Crystal record: AgInSTe (R3m)

The starting structure is that of PbTe (Fm-3m), with Pb replaced by equal parts of Ag and In and half of the Te replaced by S in one ordered arrangement.

How was it computed?
VASP relaxed the cell in PBEsol, with PBE PAW potentials (S, Ag, In_d, Te), a 450 eV cutoff, Gaussian smearing of 0.1 eV. A copy was also relaxed with the machine-learned potential SevenNet-l3i5.

Computing times, on virtual CPUs of a shared server
Method | k-points | One run
PBEsol (VASP) | 11×11×11 | 2 min on 1 CPU
SevenNet-l3i5 | n/a | under 1 s on 1 CPU
One run is the wall time to compute the 4-atom cell from scratch, at fixed geometry with those k-points, plus any analysis of its bands, orbitals and charges, which differs between methods.

The density of states is a broadened average over interpolated bands, and can be 20% or more from the value at the Fermi level itself. The formation energy's elemental references include the S8 molecule. The Fermi velocity is from interpolated bands, which at times puts it 10 to 20% too low.

Where are the atoms?
data_AgInSTe
_symmetry_space_group_name_H-M 'R3m'
_symmetry_Int_Tables_number 160
_cell_length_a 3.961
_cell_length_b 3.961
_cell_length_c 19.926
_cell_angle_alpha 90
_cell_angle_beta 90
_cell_angle_gamma 120
loop_
_atom_site_label
_atom_site_fract_x
_atom_site_fract_y
_atom_site_fract_z
S1 0 0 0.4995
Ag1 0 0 0.2435
In1 0 0 0.7602
Te1 0 0 0.9967

What is known of its stability?
At 0 K, SevenNet-l3i5 finds almost no stiffness against one strain.

What does the calculation predict?
Property | Method and value
Formation energy (eV/atom) | PBEsol gives −0.231, SevenNet-l3i5 gives −0.249
Volume per atom (Å³) | PBEsol gives 22.56, SevenNet-l3i5 gives 23.98
Density of states at E_F (states/eV per atom) | PBEsol gives 0.38
Mean Fermi velocity (10⁵ m/s) | PBEsol gives 5.3

It has no band gap in PBEsol.